Computed properties of La2Ni2Pd4B (I4/mmm)

This crystal was built from La2Pt2Pd4B (I4/mmm) by replacing Pt by Ni.

How was it computed?
VASP relaxed the cell in r2SCAN, with PBE PAW potentials (B, Ni, Pd, La), a 520 eV cutoff, Gaussian smearing of 0.1 eV. A copy was also relaxed with PBEsol (VASP) and the machine-learned potential MACE-MPA-0.

Computing times, on virtual CPUs of a shared AMD EPYC server
Method | k-points | One run
r2SCAN (VASP) | 8×8×8 | 4 min on 16 CPUs
PBEsol (VASP) | 8×8×8 | 2.7 min on 6 CPUs
MVS (VASP) | 8×8×8 | 17 min on 4 CPUs
MACE-MPA-0 | n/a | under 1 s on 1 CPU
One run is the wall time to compute the 9-atom cell from scratch, at fixed geometry with those k-points, plus any analysis of its bands, orbitals and charges, which differs between methods.

The properties listed below are for a state with no moment on Ni. The density of states is a broadened average over interpolated bands, and can be 20% or more from the value at the Fermi level itself.

What does the calculation predict?
Method | Formation energy (eV/atom) | Volume per atom (Å³) | Density of states within 0.4 eV of E_F (states/eV per atom)
r2SCAN | −0.553 | 16.53 | 0.40
PBEsol | −0.553 | 15.99 | 0.40
MACE-MPA-0 | −0.591 | 16.91 | n/a

It has no band gap in r2SCAN, and the states at the Fermi level are mainly Ni d and Pd d.

What is known of its stability?
At 0 K, MACE-MPA-0 finds almost no stiffness against one strain.

Where are the atoms?
Tetragonal, I4/mmm (No. 139), with a = 5.942 Å, c = 8.425 Å
B 2a (0, 0, 0)
Pd 8h (0.263, 0.263, 0)
La 4d (0, 1/2, 1/4)
Ni 4e (0, 0, 0.241)